Relaxed structures: BaSrRu2O6

Biaxial strain was applied to BaSrRu2O6 in the (100) plane. Positive strain is tensile. Indices refer to the conventional cell of the ordered crystal (Amm2). The atoms and the rest of the lattice relaxed, so that the only stress is the imposed one.

BaSrRu2O6 (Amm2), spin-polarized, relaxed in PBE (Quantum ESPRESSO):
{"group": "Amm2", "cell": {"a": 7.54, "b": 3.282, "c": 10.503}, "sites": [["Ba", "2a", 0, 0, 0.7521], ["O", "2a", 0, 0, 0.0417], ["O", "2b", 0.5, 0, 0.9443], ["O", "4c", 0.2166, 0, 0.3846], ["O", "4c", 0.301, 0, 0.6178], ["Ru", "4c", 0.2533, 0, 0.002], ["Sr", "2b", 0.5, 0, 0.2531]]}

BaSrRu2O6 (Amm2), -1.5% biaxial strain in the (100) plane, spin-polarized, relaxed in PBE (Quantum ESPRESSO):
{"group": "Amm2", "cell": {"a": 7.61, "b": 3.233, "c": 10.345}, "sites": [["Ba", "2a", 0, 0, 0.7516], ["O", "2a", 0, 0, 0.0405], ["O", "2b", 0.5, 0, 0.9468], ["O", "4c", 0.2179, 0, 0.3828], ["O", "4c", 0.3007, 0, 0.6195], ["Ru", "4c", 0.2535, 0, 0.0019], ["Sr", "2b", 0.5, 0, 0.2528]]}

BaSrRu2O6 (Amm2), -0.75% biaxial strain in the (100) plane, spin-polarized, relaxed in PBE (Quantum ESPRESSO):
{"group": "Amm2", "cell": {"a": 7.574, "b": 3.257, "c": 10.424}, "sites": [["Ba", "2a", 0, 0, 0.7518], ["O", "2a", 0, 0, 0.0414], ["O", "2b", 0.5, 0, 0.9453], ["O", "4c", 0.2171, 0, 0.3838], ["O", "4c", 0.3009, 0, 0.6185], ["Ru", "4c", 0.2535, 0, 0.0019], ["Sr", "2b", 0.5, 0, 0.2529]]}

BaSrRu2O6 (Amm2), +0.75% biaxial strain in the (100) plane, spin-polarized, relaxed in PBE (Quantum ESPRESSO):
{"group": "Amm2", "cell": {"a": 7.508, "b": 3.306, "c": 10.581}, "sites": [["Ba", "2a", 0, 0, 0.7525], ["O", "2a", 0, 0, 0.0422], ["O", "2b", 0.5, 0, 0.943], ["O", "4c", 0.216, 0, 0.3854], ["O", "4c", 0.3011, 0, 0.617], ["Ru", "4c", 0.2532, 0, 0.0021], ["Sr", "2b", 0.5, 0, 0.2533]]}

BaSrRu2O6 (Amm2), +1.5% biaxial strain in the (100) plane, spin-polarized, relaxed in PBE (Quantum ESPRESSO):
{"group": "Amm2", "cell": {"a": 7.477, "b": 3.331, "c": 10.66}, "sites": [["Ba", "2a", 0, 0, 0.7528], ["O", "2a", 0, 0, 0.0427], ["O", "2b", 0.5, 0, 0.9419], ["O", "4c", 0.2156, 0, 0.3862], ["O", "4c", 0.3011, 0, 0.6162], ["Ru", "4c", 0.2532, 0, 0.0022], ["Sr", "2b", 0.5, 0, 0.2535]]}

BaSrRu2O6 (Amm2), +1.5% biaxial strain in the (100) plane, other dimensions held, spin-polarized, relaxed in PBE (Quantum ESPRESSO):
{"group": "Amm2", "cell": {"a": 7.54, "b": 3.331, "c": 10.66}, "sites": [["Ba", "2a", 0, 0, 0.7526], ["O", "2a", 0, 0, 0.0415], ["O", "2b", 0.5, 0, 0.9441], ["O", "4c", 0.2166, 0, 0.3858], ["O", "4c", 0.3, 0, 0.6164], ["Ru", "4c", 0.2531, 0, 0.002], ["Sr", "2b", 0.5, 0, 0.2536]]}
